Crystal record: AgAlCl4 (I-4)

The starting structure is a calculated one, made by putting other elements into a structure from the Materials Project or the Crystallography Open Database and relaxing it with the learned potential PET-OMat.

Structure relaxed by HSE06 in the program VASP. Also run on that structure: RPA@r2SCAN (VASP). Relaxed separately: r2SCAN (VASP).

Computing times, on virtual CPUs of a shared Intel Xeon server
Method | k-points | One run
HSE06 (VASP) | 4×4×4 | not given
r2SCAN (VASP) | 6×6×6 | not given
MS2 (GPAW) | 6×6×6 | 5.4 min on 2 CPUs
PBE0 (VASP) | 4×4×4 | not given
RPA@r2SCAN (VASP) | n/a | not given
HSE06+BSE (VASP) | 6×6×6 | not given
One run is the wall time to compute the 6-atom cell from scratch, at fixed geometry with those k-points, plus any analysis of its bands, orbitals and charges, which differs between methods. Semilocal runs correct the energies, forces and stresses of HSE06 (VASP) for a coarse k-mesh, and a single run's time leaves them out. The time of a method with +BSE in its name includes its semilocal bands and screening, but not the run whose gap it borrows. The RPA's time for a cell covers about twenty starts of its program, on the primitive cell and several k-meshes, which count as one run.

The RPA's numerical error is about 5 meV per atom in a crystal with a clear gap and 15 in one without, or at times three times that, so it doesn't resolve smaller differences.

data_AgAlCl4
_symmetry_space_group_name_H-M 'I-4'
_symmetry_Int_Tables_number 82
_cell_length_a 6.055
_cell_length_b 6.055
_cell_length_c 10.389
_cell_angle_alpha 90
_cell_angle_beta 90
_cell_angle_gamma 90
loop_
_atom_site_label
_atom_site_fract_x
_atom_site_fract_y
_atom_site_fract_z
Al1 0.5 0 0.25
Cl1 0.3005 0.2138 0.133
Ag1 0 0 0

Al has 4 Cl at 2.15 Å; Ag has 4 Cl at 2.63 Å.

At 0 K, PBEsol in the program VASP finds a vibration that is very soft or unstable, though PBEsol in the program Quantum ESPRESSO finds no imaginary vibration at the zone centre.

Band gap (eV): HSE06 gives 5.34, r2SCAN gives 4.19
Formation energy (eV/atom): HSE06 gives −1.345, r2SCAN gives −1.412, RPA@r2SCAN gives −1.415
Volume per atom (Å³): HSE06 gives 31.75, r2SCAN gives 28.19

In HSE06 the gap is indirect; the valence edge is mainly Cl p and Ag d. The machine-learned potential PET-OMAD-S+D3(BJ) disagrees on the volume per atom, giving 24.97 Å³. Excitons were added by the Bethe-Salpeter equation (HSE06+BSE, in VASP), on PBEsol bands moved rigidly to the gap of HSE06. In tests, such excitons' binding energies lay up to 35% above those of published calculations. The ions are held still. In a polar crystal their screening weakens the real binding, at times severalfold if it is well under 1 eV. The equation's k-mesh and limited bands can put its refractive index 5% off, or 10% near the absorption edge. HSE06's gap is often 1 to 3 eV too narrow in a wide-gap crystal, and about 1 eV in a thin film, which puts the excitons too low by as much, and an index up to 15% too high. In HSE06+BSE, the lowest direct exciton's binding energy is 1.84 eV, the lowest bright exciton's energy is 3.66 eV and the mean refractive index at 589 nm is 1.73. The binding energy counts from the smallest direct gap, and that exciton is bright.